Relaxed structures: SnSiGe2

A uniaxial stress strained SnSiGe2 along [1-100]. Positive strain is tensile. Indices refer to the conventional cell of the ordered crystal (P3m1). On the cubic axes of the simpler crystal in which Si and Sn aren't told apart, [1-100] is of the type <211>. The atoms and the rest of the lattice relaxed, so that the only stress is the imposed one.

SnSiGe2 (P3m1), -3% uniaxial strain along [1-100], relaxed in PBE (GPAW):
{"group": "Cm", "cell": {"a": 7.019, "b": 4.22, "c": 20.605, "beta": 90.57}, "sites": [["Ge", "2a", 0.0005, 0, 0.6269], ["Ge", "2a", 0.0022, 0, 0.1138], ["Ge", "2a", 0.1691, 0.5, 0.7806], ["Ge", "2a", 0.1692, 0.5, 0.2924], ["Ge", "2a", 0.3347, 0, 0.4723], ["Ge", "2a", 0.3348, 0, 0.9603], ["Si", "2a", 0.1647, 0.5, 0.6632], ["Si", "2a", 0.4989, 0.5, 0.9963], ["Si", "2a", 0.499, 0.5, 0.5084], ["Sn", "2a", 0.1644, 0.5, 0.1635], ["Sn", "2a", 0.3311, 0, 0.8302], ["Sn", "2a", 0.3314, 0, 0.3421]]}

SnSiGe2 (P3m1), -1.5% uniaxial strain along [1-100], relaxed in PBE (GPAW):
{"group": "Cm", "cell": {"a": 7.128, "b": 4.196, "c": 20.571, "beta": 90.23}, "sites": [["Ge", "2a", 0.0002, 0, 0.627], ["Ge", "2a", 0.001, 0, 0.114], ["Ge", "2a", 0.1677, 0.5, 0.2926], ["Ge", "2a", 0.1678, 0.5, 0.7808], ["Ge", "2a", 0.3341, 0, 0.9604], ["Ge", "2a", 0.3342, 0, 0.4724], ["Si", "2a", 0.1657, 0.5, 0.6632], ["Si", "2a", 0.4996, 0.5, 0.9963], ["Si", "2a", 0.4997, 0.5, 0.5083], ["Sn", "2a", 0.1657, 0.5, 0.1633], ["Sn", "2a", 0.3321, 0, 0.8299], ["Sn", "2a", 0.3323, 0, 0.3418]]}

SnSiGe2 (P3m1), +1.5% uniaxial strain along [1-100], relaxed in PBE (GPAW):
{"group": "Cm", "cell": {"a": 7.345, "b": 4.16, "c": 20.473, "beta": 90.27}, "sites": [["Ge", "2a", 0.0003, 0, 0.6273], ["Ge", "2a", 0.0009, 0, 0.1145], ["Ge", "2a", 0.167, 0.5, 0.4725], ["Ge", "2a", 0.1671, 0.5, 0.9607], ["Ge", "2a", 0.3343, 0, 0.2929], ["Ge", "2a", 0.3345, 0, 0.7814], ["Si", "2a", 0.3327, 0, 0.663], ["Si", "2a", 0.4996, 0.5, 0.508], ["Si", "2a", 0.4996, 0.5, 0.9961], ["Sn", "2a", 0.1657, 0.5, 0.3412], ["Sn", "2a", 0.1659, 0.5, 0.8295], ["Sn", "2a", 0.3324, 0, 0.1628]]}

SnSiGe2 (P3m1), +3% uniaxial strain along [1-100], relaxed in PBE (GPAW):
{"group": "Cm", "cell": {"a": 7.453, "b": 4.139, "c": 20.444, "beta": 90.51}, "sites": [["Ge", "2a", 0.0006, 0, 0.6274], ["Ge", "2a", 0.0018, 0, 0.1147], ["Ge", "2a", 0.1675, 0.5, 0.4726], ["Ge", "2a", 0.1677, 0.5, 0.9608], ["Ge", "2a", 0.3356, 0, 0.2931], ["Ge", "2a", 0.3357, 0, 0.7815], ["Si", "2a", 0.3322, 0, 0.6629], ["Si", "2a", 0.4992, 0.5, 0.996], ["Si", "2a", 0.4993, 0.5, 0.5079], ["Sn", "2a", 0.1647, 0.5, 0.3411], ["Sn", "2a", 0.1649, 0.5, 0.8294], ["Sn", "2a", 0.3308, 0, 0.1627]]}

SnSiGe2 (P3m1), +3% uniaxial strain along [1-100], other dimensions held, relaxed in PBE (GPAW):
{"group": "Cm", "cell": {"a": 7.453, "b": 4.178, "c": 20.514, "beta": 90.0}, "sites": [["Ge", "2a", 0.0006, 0, 0.6274], ["Ge", "2a", 0.0012, 0, 0.1148], ["Ge", "2a", 0.1676, 0.5, 0.9608], ["Ge", "2a", 0.1679, 0.5, 0.4725], ["Ge", "2a", 0.335, 0, 0.7816], ["Ge", "2a", 0.3353, 0, 0.2931], ["Si", "2a", 0.3325, 0, 0.663], ["Si", "2a", 0.4994, 0.5, 0.9961], ["Si", "2a", 0.4999, 0.5, 0.508], ["Sn", "2a", 0.1647, 0.5, 0.8293], ["Sn", "2a", 0.165, 0.5, 0.3409], ["Sn", "2a", 0.3309, 0, 0.1626]]}
